Relaxed structures: Ta16AlGa

Hydrostatic pressure was applied to Ta16AlGa. The atoms and the lattice relaxed at each pressure.

Ta16AlGa (C2/m), relaxed in r2SCAN (VASP):
{"group": "C2/m", "cell": {"a": 10.301, "b": 9.668, "c": 6.83, "beta": 109.38}, "sites": [["Al", "2c", 0, 0, 0.5], ["Ga", "2a", 0, 0, 0], ["Ta", "4g", 0, 0.3314, 0], ["Ta", "4h", 0, 0.3297, 0.5], ["Ta", "4i", 0.1672, 0.5, 0.8334], ["Ta", "4i", 0.1697, 0.5, 0.3348], ["Ta", "8j", 0.165, 0.165, 0.8335], ["Ta", "8j", 0.1653, 0.1649, 0.3317]]}

Ta16AlGa (C2/m), at 2.5 GPa, relaxed in r2SCAN (VASP):
{"group": "C2/m", "cell": {"a": 10.254, "b": 9.632, "c": 6.801, "beta": 109.38}, "sites": [["Al", "2c", 0, 0, 0.5], ["Ga", "2a", 0, 0, 0], ["Ta", "4g", 0, 0.3314, 0], ["Ta", "4h", 0, 0.3297, 0.5], ["Ta", "4i", 0.1674, 0.5, 0.8335], ["Ta", "4i", 0.1699, 0.5, 0.3349], ["Ta", "8j", 0.1647, 0.1648, 0.8333], ["Ta", "8j", 0.165, 0.1647, 0.3316]]}

Ta16AlGa (C2/m), at 2.5 GPa, relaxed in PBEsol (VASP):
{"group": "C2/m", "cell": {"a": 10.351, "b": 9.457, "c": 6.694, "beta": 108.85}, "sites": [["Al", "2c", 0, 0, 0.5], ["Ga", "2a", 0, 0, 0], ["Ta", "4g", 0, 0.3282, 0], ["Ta", "4h", 0, 0.3269, 0.5], ["Ta", "4i", 0.164, 0.5, 0.8318], ["Ta", "4i", 0.1664, 0.5, 0.3332], ["Ta", "8j", 0.1663, 0.1643, 0.8341], ["Ta", "8j", 0.1666, 0.1641, 0.3322]]}

Ta16AlGa (C2/m), at 5 GPa, relaxed in r2SCAN (VASP):
{"group": "C2/m", "cell": {"a": 10.215, "b": 9.597, "c": 6.769, "beta": 109.36}, "sites": [["Al", "2c", 0, 0, 0.5], ["Ga", "2a", 0, 0, 0], ["Ta", "4g", 0, 0.3313, 0], ["Ta", "4h", 0, 0.3296, 0.5], ["Ta", "4i", 0.1675, 0.5, 0.8335], ["Ta", "4i", 0.1699, 0.5, 0.335], ["Ta", "8j", 0.1646, 0.1646, 0.8332], ["Ta", "8j", 0.1648, 0.1645, 0.3315]]}

Ta16AlGa (C2/m), at 5 GPa, relaxed in PBEsol (VASP):
{"group": "C2/m", "cell": {"a": 10.295, "b": 9.435, "c": 6.668, "beta": 108.89}, "sites": [["Al", "2c", 0, 0, 0.5], ["Ga", "2a", 0, 0, 0], ["Ta", "4g", 0, 0.3285, 0], ["Ta", "4h", 0, 0.3271, 0.5], ["Ta", "4i", 0.1644, 0.5, 0.832], ["Ta", "4i", 0.1668, 0.5, 0.3334], ["Ta", "8j", 0.166, 0.1641, 0.834], ["Ta", "8j", 0.1663, 0.164, 0.3321]]}

Ta16AlGa (C2/m), at 7.5 GPa, relaxed in r2SCAN (VASP):
{"group": "C2/m", "cell": {"a": 10.176, "b": 9.563, "c": 6.741, "beta": 109.34}, "sites": [["Al", "2c", 0, 0, 0.5], ["Ga", "2a", 0, 0, 0], ["Ta", "4g", 0, 0.3313, 0], ["Ta", "4h", 0, 0.3296, 0.5], ["Ta", "4i", 0.1676, 0.5, 0.8336], ["Ta", "4i", 0.1699, 0.5, 0.335], ["Ta", "8j", 0.1644, 0.1644, 0.8331], ["Ta", "8j", 0.1646, 0.1643, 0.3314]]}

Ta16AlGa (C2/m), at 7.5 GPa, relaxed in PBEsol (VASP):
{"group": "C2/m", "cell": {"a": 10.253, "b": 9.405, "c": 6.642, "beta": 108.89}, "sites": [["Al", "2c", 0, 0, 0.5], ["Ga", "2a", 0, 0, 0], ["Ta", "4g", 0, 0.3284, 0], ["Ta", "4h", 0, 0.3271, 0.5], ["Ta", "4i", 0.1646, 0.5, 0.8321], ["Ta", "4i", 0.1669, 0.5, 0.3335], ["Ta", "8j", 0.1658, 0.1639, 0.8339], ["Ta", "8j", 0.166, 0.1638, 0.332]]}
